Relaxed structures: Ta3Mo3CN3

In Ta3Mo3CN3, one Mo atom in 12 (next to 2 N) was replaced by V or W. All runs used one cell of 40 atoms, in which the atoms and the lattice relaxed.

Ta3Mo3CN3 (P4mm), relaxed in r2SCAN:
{"group": "P4mm", "cell": {"a": 3.044, "c": 12.641}, "sites": [["C", "1a", 0, 0, 0.3255], ["Mo", "1a", 0, 0, 0.5011], ["Mo", "1a", 0, 0, 0.8531], ["Mo", "1b", 0.5, 0.5, 0.9949], ["N", "1a", 0, 0, 0.6775], ["N", "1b", 0.5, 0.5, 0.1706], ["N", "1b", 0.5, 0.5, 0.8262], ["Ta", "1a", 0, 0, 0.1515], ["Ta", "1b", 0.5, 0.5, 0.3511], ["Ta", "1b", 0.5, 0.5, 0.6485]]}

Ta3Mo3CN3 (P4mm), relaxed in PBEsol:
{"group": "P4mm", "cell": {"a": 3.033, "c": 12.531}, "sites": [["C", "1b", 0.5, 0.5, 0.3267], ["Mo", "1a", 0, 0, 0.995], ["Mo", "1b", 0.5, 0.5, 0.5009], ["Mo", "1b", 0.5, 0.5, 0.8516], ["N", "1a", 0, 0, 0.17], ["N", "1a", 0, 0, 0.8267], ["N", "1b", 0.5, 0.5, 0.677], ["Ta", "1a", 0, 0, 0.3495], ["Ta", "1a", 0, 0, 0.6498], ["Ta", "1b", 0.5, 0.5, 0.1527]]}

Ta3Mo3CN3 (P4mm), relaxed in HSE06:
{"group": "P4mm", "cell": {"a": 3.033, "c": 12.566}, "sites": [["C", "1b", 0.5, 0.5, 0.3258], ["Mo", "1a", 0, 0, 0.9942], ["Mo", "1b", 0.5, 0.5, 0.5014], ["Mo", "1b", 0.5, 0.5, 0.8528], ["N", "1a", 0, 0, 0.1703], ["N", "1a", 0, 0, 0.8266], ["N", "1b", 0.5, 0.5, 0.6775], ["Ta", "1a", 0, 0, 0.351], ["Ta", "1a", 0, 0, 0.6486], ["Ta", "1b", 0.5, 0.5, 0.1519]]}

Ta3Mo3CN3 (P4mm), relaxed in HISS:
{"group": "P4mm", "cell": {"a": 3.023, "c": 12.535}, "sites": [["C", "1b", 0.5, 0.5, 0.3251], ["Mo", "1a", 0, 0, 0.9939], ["Mo", "1b", 0.5, 0.5, 0.5017], ["Mo", "1b", 0.5, 0.5, 0.8535], ["N", "1a", 0, 0, 0.1705], ["N", "1a", 0, 0, 0.8262], ["N", "1b", 0.5, 0.5, 0.6779], ["Ta", "1a", 0, 0, 0.3516], ["Ta", "1a", 0, 0, 0.6478], ["Ta", "1b", 0.5, 0.5, 0.1518]]}

V substituting for Mo (next to 2 N) in Ta3Mo3CN3 (P4mm), 1 in 12, relaxed in r2SCAN:
{"group": "I4mm", "cell": {"a": 6.089, "c": 25.166}, "sites": [["C", "8c", 0.2499, 0.2499, 0.8375], ["Mo", "2a", 0, 0, 0.5026], ["Mo", "4b", 0, 0.5, 0.0024], ["Mo", "8c", 0.2493, 0.2493, 0.0727], ["Mo", "8c", 0.2497, 0.2497, 0.2494], ["N", "2a", 0, 0, 0.0846], ["N", "2a", 0, 0, 0.4151], ["N", "2a", 0, 0, 0.5869], ["N", "2a", 0, 0, 0.9168], ["N", "4b", 0, 0.5, 0.0867], ["N", "4b", 0, 0.5, 0.4147], ["N", "8c", 0.2497, 0.2497, 0.161], ["Ta", "2a", 0, 0, 0.1749], ["Ta", "2a", 0, 0, 0.3249], ["Ta", "2a", 0, 0, 0.6755], ["Ta", "2a", 0, 0, 0.8252], ["Ta", "4b", 0, 0.5, 0.1756], ["Ta", "4b", 0, 0.5, 0.3244], ["Ta", "8c", 0.2488, 0.2488, 0.9251], ["V", "2a", 0, 0, 0.0032]]}

V substituting for Mo (next to 2 N) in Ta3Mo3CN3 (P4mm), 1 in 12, relaxed in PBEsol:
{"group": "I4mm", "cell": {"a": 6.068, "c": 24.944}, "sites": [["C", "8c", 0.2499, 0.2499, 0.837], ["Mo", "2a", 0, 0, 0.5025], ["Mo", "4b", 0, 0.5, 0.0023], ["Mo", "8c", 0.2496, 0.2496, 0.2495], ["Mo", "8c", 0.2497, 0.2497, 0.0735], ["N", "2a", 0, 0, 0.0841], ["N", "2a", 0, 0, 0.4153], ["N", "2a", 0, 0, 0.5867], ["N", "2a", 0, 0, 0.9172], ["N", "4b", 0, 0.5, 0.0865], ["N", "4b", 0, 0.5, 0.4149], ["N", "8c", 0.2499, 0.2499, 0.1613], ["Ta", "2a", 0, 0, 0.1738], ["Ta", "2a", 0, 0, 0.3258], ["Ta", "2a", 0, 0, 0.6749], ["Ta", "2a", 0, 0, 0.8264], ["Ta", "4b", 0, 0.5, 0.175], ["Ta", "4b", 0, 0.5, 0.325], ["Ta", "8c", 0.249, 0.249, 0.9245], ["V", "2a", 0, 0, 0.003]]}

V substituting for Mo (next to 2 N) in Ta3Mo3CN3 (P4mm), 1 in 12, relaxed in HSE06:
{"group": "I4mm", "cell": {"a": 6.065, "c": 25.037}, "sites": [["C", "8c", 0.2499, 0.2499, 0.8374], ["Mo", "2a", 0, 0, 0.503], ["Mo", "4b", 0, 0.5, 0.0027], ["Mo", "8c", 0.2477, 0.2477, 0.0728], ["Mo", "8c", 0.2498, 0.2498, 0.2493], ["N", "2a", 0, 0, 0.085], ["N", "2a", 0, 0, 0.4152], ["N", "2a", 0, 0, 0.5866], ["N", "2a", 0, 0, 0.9166], ["N", "4b", 0, 0.5, 0.0865], ["N", "4b", 0, 0.5, 0.4149], ["N", "8c", 0.2496, 0.2496, 0.161], ["Ta", "2a", 0, 0, 0.1752], ["Ta", "2a", 0, 0, 0.3251], ["Ta", "2a", 0, 0, 0.6752], ["Ta", "2a", 0, 0, 0.8252], ["Ta", "4b", 0, 0.5, 0.1756], ["Ta", "4b", 0, 0.5, 0.3244], ["Ta", "8c", 0.2486, 0.2486, 0.9248], ["V", "2a", 0, 0, 0.0037]]}

V substituting for Mo (next to 2 N) in Ta3Mo3CN3 (P4mm), 1 in 12, relaxed in HISS:
{"group": "I4mm", "cell": {"a": 6.043, "c": 24.999}, "sites": [["C", "8c", 0.2498, 0.2498, 0.8377], ["Mo", "2a", 0, 0, 0.503], ["Mo", "4b", 0, 0.5, 0.0027], ["Mo", "8c", 0.244, 0.244, 0.0721], ["Mo", "8c", 0.2498, 0.2498, 0.7492], ["N", "2a", 0, 0, 0.0868], ["N", "2a", 0, 0, 0.415], ["N", "2a", 0, 0, 0.5863], ["N", "2a", 0, 0, 0.9164], ["N", "4b", 0, 0.5, 0.0867], ["N", "4b", 0, 0.5, 0.4147], ["N", "8c", 0.2494, 0.2494, 0.1607], ["Ta", "2a", 0, 0, 0.1764], ["Ta", "2a", 0, 0, 0.3248], ["Ta", "2a", 0, 0, 0.6752], ["Ta", "2a", 0, 0, 0.8249], ["Ta", "4b", 0, 0.5, 0.1761], ["Ta", "4b", 0, 0.5, 0.3242], ["Ta", "8c", 0.2487, 0.2487, 0.9249], ["V", "2a", 0, 0, 0.0039]]}

W substituting for Mo (next to 2 N) in Ta3Mo3CN3 (P4mm), 1 in 12, relaxed in r2SCAN:
{"group": "I4mm", "cell": {"a": 6.088, "c": 25.287}, "sites": [["C", "8c", 0.25, 0.25, 0.8372], ["Mo", "2a", 0, 0, 0.5025], ["Mo", "4b", 0, 0.5, 0.0025], ["Mo", "8c", 0.249, 0.249, 0.5735], ["Mo", "8c", 0.2499, 0.2499, 0.2495], ["N", "2a", 0, 0, 0.0867], ["N", "2a", 0, 0, 0.4147], ["N", "2a", 0, 0, 0.5871], ["N", "2a", 0, 0, 0.9148], ["N", "4b", 0, 0.5, 0.0869], ["N", "4b", 0, 0.5, 0.4146], ["N", "8c", 0.2499, 0.2499, 0.6613], ["Ta", "2a", 0, 0, 0.1757], ["Ta", "2a", 0, 0, 0.3245], ["Ta", "2a", 0, 0, 0.676], ["Ta", "2a", 0, 0, 0.8245], ["Ta", "4b", 0, 0.5, 0.1758], ["Ta", "4b", 0, 0.5, 0.3243], ["Ta", "8c", 0.2499, 0.2499, 0.4242], ["W", "2a", 0, 0, 0.0027]]}

W substituting for Mo (next to 2 N) in Ta3Mo3CN3 (P4mm), 1 in 12, relaxed in PBEsol:
{"group": "I4mm", "cell": {"a": 6.067, "c": 25.073}, "sites": [["C", "8c", 0.25, 0.25, 0.8366], ["Mo", "2a", 0, 0, 0.5025], ["Mo", "4b", 0, 0.5, 0.0024], ["Mo", "8c", 0.2493, 0.2493, 0.5743], ["Mo", "8c", 0.25, 0.25, 0.2495], ["N", "2a", 0, 0, 0.0866], ["N", "2a", 0, 0, 0.415], ["N", "2a", 0, 0, 0.5868], ["N", "2a", 0, 0, 0.9151], ["N", "4b", 0, 0.5, 0.0866], ["N", "4b", 0, 0.5, 0.4149], ["N", "8c", 0.2499, 0.2499, 0.6615], ["Ta", "2a", 0, 0, 0.175], ["Ta", "2a", 0, 0, 0.3253], ["Ta", "2a", 0, 0, 0.6752], ["Ta", "2a", 0, 0, 0.8255], ["Ta", "4b", 0, 0.5, 0.1752], ["Ta", "4b", 0, 0.5, 0.325], ["Ta", "8c", 0.2497, 0.2497, 0.4236], ["W", "2a", 0, 0, 0.0026]]}

W substituting for Mo (next to 2 N) in Ta3Mo3CN3 (P4mm), 1 in 12, relaxed in HSE06:
{"group": "I4mm", "cell": {"a": 6.066, "c": 25.146}, "sites": [["C", "8c", 0.25, 0.25, 0.8371], ["Mo", "2a", 0, 0, 0.5029], ["Mo", "4b", 0, 0.5, 0.0029], ["Mo", "8c", 0.2483, 0.2483, 0.5737], ["Mo", "8c", 0.2499, 0.2499, 0.2493], ["N", "2a", 0, 0, 0.0865], ["N", "2a", 0, 0, 0.4149], ["N", "2a", 0, 0, 0.587], ["N", "2a", 0, 0, 0.9149], ["N", "4b", 0, 0.5, 0.0867], ["N", "4b", 0, 0.5, 0.4148], ["N", "8c", 0.2499, 0.2499, 0.6613], ["Ta", "2a", 0, 0, 0.1756], ["Ta", "2a", 0, 0, 0.3245], ["Ta", "2a", 0, 0, 0.676], ["Ta", "2a", 0, 0, 0.8245], ["Ta", "4b", 0, 0.5, 0.1758], ["Ta", "4b", 0, 0.5, 0.3244], ["Ta", "8c", 0.25, 0.25, 0.9239], ["W", "2a", 0, 0, 0.0031]]}

W substituting for Mo (next to 2 N) in Ta3Mo3CN3 (P4mm), 1 in 12, relaxed in HISS:
{"group": "I4mm", "cell": {"a": 6.046, "c": 25.079}, "sites": [["C", "8c", 0.2499, 0.2499, 0.8374], ["Mo", "2a", 0, 0, 0.5029], ["Mo", "4b", 0, 0.5, 0.003], ["Mo", "8c", 0.2476, 0.2476, 0.5734], ["Mo", "8c", 0.2499, 0.2499, 0.2492], ["N", "2a", 0, 0, 0.0866], ["N", "2a", 0, 0, 0.4148], ["N", "2a", 0, 0, 0.5873], ["N", "2a", 0, 0, 0.9149], ["N", "4b", 0, 0.5, 0.0869], ["N", "4b", 0, 0.5, 0.4146], ["N", "8c", 0.2498, 0.2498, 0.6611], ["Ta", "2a", 0, 0, 0.1759], ["Ta", "2a", 0, 0, 0.3242], ["Ta", "2a", 0, 0, 0.6766], ["Ta", "2a", 0, 0, 0.8242], ["Ta", "4b", 0, 0.5, 0.1762], ["Ta", "4b", 0, 0.5, 0.324], ["Ta", "8c", 0.2499, 0.2499, 0.9239], ["W", "2a", 0, 0, 0.0034]]}
